Crystal record: Cr4Fe2AlGa (Pmmm)

Cr4Fe2AlGa was modelled from Cr2FeAl (Immm) by making a 1 + 1 superlattice of Al and Ga (001) planes (on the ordered crystal's own axes).

We optimised the atoms and lattice with plane-wave r2SCAN in VASP, keeping the symmetry. We then ran SOGGA (VASP) on the result. For comparison we relaxed it with PBEsol (VASP) and the machine-learned potential SevenNet-0.

Computing times, on virtual CPUs of a shared Intel Xeon server
Method | k-points | One run
r2SCAN (VASP) | 13×9×5 | not given
r2SCAN (GPAW) | 13×9×5 | 5 min on 8 CPUs
PBEsol (VASP) | 13×9×5 | not given
SOGGA (VASP) | 13×9×5 | not given
rSCAN (VASP) | 13×9×5 | not given
SevenNet-0 | n/a | under 1 s on 1 CPU
One run is the wall time to compute the 8-atom cell from scratch, at fixed geometry with those k-points, plus any analysis of its bands, orbitals and charges, which differs between methods.

The properties listed below are for a state with no moment on Cr or Fe. SOGGA is a GGA for solids, which keeps the gradient expansion to second order. The density of states is a broadened average over interpolated bands, and can be 20% or more from the value at the Fermi level itself.

Property | r2SCAN | PBEsol | SevenNet-0 | SOGGA
Formation energy (eV/atom) | 0.171 | −0.106 | −0.150 | n/a
Volume per atom (Å³) | 11.36 | 11.28 | 11.72 | n/a
Bulk modulus (GPa) | n/a | n/a | 212 | n/a
Density of states within 0.4 eV of E_F (states/eV per atom) | 0.72 | 0.82 | n/a | 0.83

It has no band gap in r2SCAN, and the states at the Fermi level are mainly Cr d and Fe d.

At 0 K, SevenNet-0 finds no imaginary vibration in a supercell of 64 atoms. In r2SCAN it is unstable against its elements.

Orthorhombic, Pmmm (No. 47), with a = 2.861 Å, b = 3.888 Å, c = 8.170 Å
Ga 1e (0, 1/2, 0)
Al 1d (1/2, 0, 1/2)
Cr 2q (0, 0, 0.242), 2t (1/2, 1/2, 0.258)
Fe 1b (1/2, 0, 0), 1g (0, 1/2, 1/2)